Relaxed structures: HgZn7S7Te

In HgZn7S7Te, one Zn atom in 14 (site 7 of 7) was replaced by Ag or In. All runs used one cell of 32 atoms, in which the atoms and the lattice relaxed.

Ag substituting for Zn (site 7 of 7) in HgZn7S7Te (Pm), 1 in 14, spin-polarized, relaxed in r2SCAN:
32
Lattice="0 -7.6962 0 -6.8618 -3.8481 -0.0003 -0.0006 -3.8481 -12.9979" pbc="T T T"
Zn -4.527 -13.468 -12.978
S -5.744 -11.534 -12.383
S -5.744 -7.707 -12.383
S -2.285 -9.62 -12.177
S -2.268 -5.772 -12.221
Zn -2.3 -5.772 -9.88
Hg -5.858 -11.518 -9.825
Zn -2.308 -9.62 -9.817
Hg -5.858 -7.723 -9.825
S -4.45 -5.772 -9.148
S -4.428 -9.62 -8.898
S -1.335 -7.684 -8.904
S -1.335 -3.861 -8.904
Ag -4.279 -5.772 -6.738
Zn -4.376 -9.62 -6.608
Zn -1.332 -7.688 -6.54
Zn -1.332 -3.857 -6.54
Te -5.773 -11.547 -5.591
S -2.295 -9.62 -5.618
Te -5.773 -7.694 -5.591
S -2.152 -5.772 -5.528
Zn -2.28 -9.62 -3.212
Zn -2.238 -5.772 -3.19
Zn -5.702 -11.543 -2.973
Zn -5.702 -7.698 -2.973
S -1.144 -7.708 -2.377
S -4.482 -5.772 -2.359
S -1.144 -3.837 -2.377
S -4.496 -9.62 -2.336
Zn -1.166 -7.694 -0.029
Zn -4.522 -5.772 -0.018
Zn -1.166 -3.85 -0.029

Ag substituting for Zn (site 7 of 7) in HgZn7S7Te (Pm), 1 in 14, spin-polarized, relaxed in PBEsol:
32
Lattice="0 -7.6463 0 -6.8033 -3.8232 -0.0046 -0.0086 -3.8232 -12.9105" pbc="T T T"
Zn -4.5 -13.381 -12.895
S -5.708 -11.459 -12.299
S -5.708 -7.657 -12.299
S -2.277 -9.558 -12.1
S -2.263 -5.735 -12.137
Hg -5.801 -11.446 -9.767
Zn -2.289 -9.558 -9.756
Hg -5.801 -7.669 -9.767
Zn -2.286 -5.735 -9.812
S -4.421 -5.735 -9.056
S -1.324 -7.634 -8.851
S -1.324 -3.835 -8.851
S -4.4 -9.558 -8.846
Ag -4.229 -5.735 -6.678
Zn -4.347 -9.558 -6.569
Zn -1.326 -7.639 -6.505
Zn -1.326 -3.83 -6.505
Te -5.725 -11.477 -5.558
S -2.278 -9.558 -5.581
Te -5.725 -7.639 -5.558
S -2.133 -5.735 -5.492
Zn -2.263 -9.558 -3.195
Zn -2.221 -5.735 -3.167
Zn -5.658 -11.466 -2.961
Zn -5.658 -7.65 -2.961
S -1.139 -7.659 -2.363
S -1.139 -3.811 -2.363
S -4.461 -9.558 -2.324
S -4.448 -5.735 -2.349
Zn -1.163 -7.645 -0.029
Zn -4.486 -5.735 -0.021
Zn -1.163 -3.825 -0.029

In substituting for Zn (site 7 of 7) in HgZn7S7Te (Pm), 1 in 14, relaxed in r2SCAN:
32
Lattice="0 -7.8399 0 -6.8827 -3.9199 0.0107 0.0203 -3.9199 -12.9806" pbc="T T T"
Zn -4.494 -13.72 -12.965
S -5.697 -11.753 -12.416
S -5.697 -7.847 -12.416
S -2.241 -9.8 -12.176
S -2.23 -5.88 -12.183
Hg -5.875 -11.653 -9.83
Zn -2.294 -9.8 -9.815
Hg -5.875 -7.947 -9.83
Zn -2.282 -5.88 -9.827
S -4.468 -5.88 -9.105
S -4.387 -9.8 -8.864
S -1.367 -7.838 -8.894
S -1.367 -3.921 -8.894
Zn -4.356 -9.8 -6.588
Zn -1.344 -7.877 -6.568
In -4.407 -5.88 -6.644
Zn -1.344 -3.882 -6.568
S -2.276 -9.8 -5.588
S -2.154 -5.88 -5.563
Te -5.829 -11.66 -5.55
Te -5.829 -7.94 -5.55
Zn -2.266 -9.8 -3.187
Zn -2.23 -5.88 -3.159
Zn -5.702 -11.76 -2.907
Zn -5.702 -7.84 -2.907
S -1.147 -7.848 -2.379
S -4.483 -5.88 -2.378
S -1.147 -3.911 -2.379
S -4.494 -9.8 -2.345
Zn -1.148 -7.841 -0.012
Zn -4.513 -5.88 -0.02
Zn -1.148 -3.919 -0.012

In substituting for Zn (site 7 of 7) in HgZn7S7Te (Pm), 1 in 14, relaxed in PBEsol:
32
Lattice="0 -7.7872 0 -6.8279 -3.8936 0.0045 0.0085 -3.8936 -12.8919" pbc="T T T"
Zn -4.475 -13.628 -12.876
S -5.671 -11.673 -12.324
S -5.671 -7.795 -12.324
S -2.241 -9.734 -12.102
S -2.23 -5.84 -12.103
Hg -5.816 -11.592 -9.765
Zn -2.281 -9.734 -9.762
Hg -5.816 -7.876 -9.765
Zn -2.262 -5.84 -9.766
S -4.436 -5.84 -9.039
S -1.348 -7.788 -8.851
S -1.348 -3.893 -8.851
S -4.369 -9.734 -8.82
Zn -4.324 -9.734 -6.553
In -4.378 -5.84 -6.575
Zn -1.349 -7.827 -6.538
Zn -1.349 -3.854 -6.538
S -2.261 -9.734 -5.553
Te -5.802 -11.567 -5.509
Te -5.802 -7.901 -5.509
S -2.122 -5.84 -5.523
Zn -2.251 -9.734 -3.168
Zn -2.21 -5.84 -3.139
Zn -5.661 -11.681 -2.887
Zn -5.661 -7.787 -2.887
S -1.143 -7.798 -2.363
S -4.45 -5.84 -2.367
S -1.143 -3.883 -2.363
S -4.463 -9.734 -2.329
Zn -1.147 -7.789 -0.012
Zn -4.482 -5.84 -0.025
Zn -1.147 -3.892 -0.012
